Orthorhombic Ra2SrS3 from first principles

This crystal was built from Ba2SrS3 (Immm) by replacing Ba by Ra.

HSE06: hybrid DFT (our DFT code), gave the structure
r2SCAN: meta-GGA DFT (our DFT code), relaxed for itself
PET-MAD-S 1.6: machine-learned potential, relaxed for itself
r2SCAN+rVV10: meta-GGA DFT (our DFT code), relaxed for itself

Computing times, on virtual CPUs of a shared AMD EPYC server
Method | k-points | One run
HSE06 (our DFT code) | 6×6×6 | 59 s on 8 CPUs
r2SCAN (our DFT code) | 6×6×6 | 68 s on 1 CPU
r2SCAN+rVV10 (our DFT code) | 6×6×6 | 52 s on 1 CPU
DD-PBE0 (VASP) | 3×3×3 | not given
PET-MAD-S 1.6 | n/a | under 1 s on 1 CPU
One run is the wall time to compute the 6-atom cell from scratch, at fixed geometry with those k-points, plus any analysis of its bands, orbitals and charges, which differs between methods. One run of DD-PBE0 (VASP) leaves out the run for its permittivity.

Spin-orbit coupling is left out of the properties listed below, though the crystal holds Ra. The formation energy's elemental references include the S8 molecule.

The crystal is orthorhombic (Immm). Its primitive cell in extended XYZ format, in Å:
6
Lattice="-4.513 0 0 0 6.4494 0 2.2565 -3.2247 -6.8256" pbc="T T T"
S 0 3.225 0
S 0 3.225 -4.729
S -2.257 0 -2.097
Sr 0 0 0
Ra -2.257 3.225 -2.282
Ra 0 0 -4.544

Ra has 6 S at 3.21 to 3.33 Å; Sr has 6 S at 3.08 to 3.22 Å.

At 0 K, HSE06 finds no imaginary vibration at the zone centre.

Property | HSE06 | r2SCAN | PET-MAD-S 1.6 | r2SCAN+rVV10
Band gap (eV) | 3.30 | 2.75 | n/a | 2.65
Formation energy (eV/atom) | −2.170 | −2.320 | −2.320 | −2.380
Volume per atom (Å³) | 33.11 | 33.39 | 32.93 | 32.85
Bulk modulus (GPa) | n/a | n/a | 45 | n/a
Shear modulus (GPa) | n/a | n/a | 26 | n/a
Debye temperature from elasticity (K) | n/a | n/a | 228 | n/a
Highest TO phonon at Γ (cm⁻¹) | 211 | 212 | 221 | n/a

In HSE06 the gap is direct.